Crystal record: Na3Li5MnO6 (Cmc21)

The starting structure is that of Li8CoO6 (P63cm), with Co replaced by Mn, and the Li on one of its sites replaced by Na.

VASP relaxed the atoms and the lattice in PBE+U, with PBE PAW potentials (Li_sv, O, Na_pv, Mn_pv), a 520 eV cutoff, Gaussian smearing of 0.05 eV, U = 3.9 eV on Mn d and 5×5×2 k-points along the computed cell's own vectors. r2SCAN was run once at that geometry, with no U, from the same starting spins. The spins are collinear and spin–orbit coupling is left out, so no moment has an orbital part. An atom's moment is the part within a sphere round it, so the atoms' moments needn't add up to the cell's. In a test, such moments on V to Ni lay typically 0.2 to 0.4 μB from measured ordered moments. In a test, a search of spin orders like the one below ended with antiparallel spins for three in four known antiferromagnets, and with parallel ones for seven in eight ferromagnets.

Computing times, on virtual CPUs of a shared Intel Xeon server
Method | k-points | Work | Runs | Total CPU time
PBE+U (VASP) | 5×5×2 | 1 cell of 30 atoms, relaxed | 23 | 17 h
r2SCAN (VASP) | 5×5×2 | 1 cell of 30 atoms, fixed geometry | 1 | 2.3 h
A total includes any relaxation, mostly from another method's geometry, and further runs for band edges, spin states, other properties or references, whose cells and meshes can differ.

The PBE+U formation energy is against the pure elements, each relaxed by the same method but with no U on Mn. It includes the fitted corrections of Wang et al. (2021) that the Materials Project uses: −0.687 eV for each O and −1.668 eV for each Mn. In a test on known compounds, such values lay typically 0.05 eV per atom from measured enthalpies, and over 0.18 in one case of ten. It doesn't show whether the crystal is stable against other compounds.

The crystal is orthorhombic (Cmc21). Its 30-atom cell in extended XYZ format, in Å:
30
Lattice="5.7018 -0.1206 0 -2.9551 5.1186 0 0 0 12.629" pbc="T T T"
Li 4.594 1.794 3.668
Li 3.588 -0.001 9.932
Li 0.95 1.889 9.932
Li 1.796 3.103 3.618
Li -0.842 4.992 3.618
Li 3.854 3.077 9.982
Li -0.056 3.394 11.466
Li 2.802 1.597 5.151
Li 2.787 1.624 11.466
Li -0.041 3.368 5.151
O 4.775 1.48 5.563
O 3.954 0.019 11.841
O 0.75 1.582 11.841
O 1.996 3.41 5.527
O -1.208 4.972 5.527
O 3.672 3.391 11.878
O -0.072 3.427 9.38
O 5.618 0.021 7.744
O -0.021 3.338 3.066
O 2.767 1.654 9.38
O 2.83 4.85 1.429
O 2.818 1.565 3.066
Na 4.506 1.948 7.832
Na 0.577 5.014 1.58
Na 1.068 1.885 1.58
Na 1.678 3.106 7.894
Na 2.169 -0.022 7.894
Na 3.942 2.924 1.518
Mn 2.769 4.956 12.275
Mn 5.679 -0.085 5.96

Spin moments in μB, in the same order of atoms:
PBE+U: 0.00 0.00 0.00 0.00 0.00 0.00 0.00 0.00 0.00 0.00 0.00 −0.02 −0.02 −0.02 −0.02 0.00 0.00 −0.04 −0.01 −0.01 −0.04 0.00 0.00 0.00 0.00 0.00 0.00 0.00 2.97 2.97
r2SCAN: 0.00 0.00 0.00 0.00 0.00 0.00 0.00 0.00 0.00 0.00 0.06 0.04 0.03 0.03 0.04 0.06 0.00 0.03 0.00 0.00 0.03 0.00 0.00 0.00 0.00 0.00 0.00 0.00 2.70 2.70

Property | Method and value
Net spin moment of the 30-atom cell | PBE+U gives 6.00 μB, r2SCAN gives 6.00 μB
Formation energy | PBE+U gives −1.856 eV/atom
Volume | PBE+U gives 12.14 Å³ per atom

In PBE+U the state given has parallel spins, and a gap at the computed k-points. Its spins started with sizes of 5 μB on Mn. The crystal was first relaxed from a start with parallel spins, and one other pattern of signs was then tried at that geometry. The first state was taken further. The other had antiparallel spins that cancel, and lay 2 meV per atom of Mn above it. So small a difference leaves the true order open. While the symmetry was kept, the lowest of these states had partly filled d levels and no gap. So it was relaxed again with no symmetry, which lets the d orbitals fill otherwise. That lowered it by 18 meV per atom, and gave the structure and values here. The orders weren't compared again. Any distortions of under 0.02 Å were then averaged out. The crystal started in the space group P63cm and ended in Cmc21. That change may belong to this one state at 0 K, and need not be seen in a sample.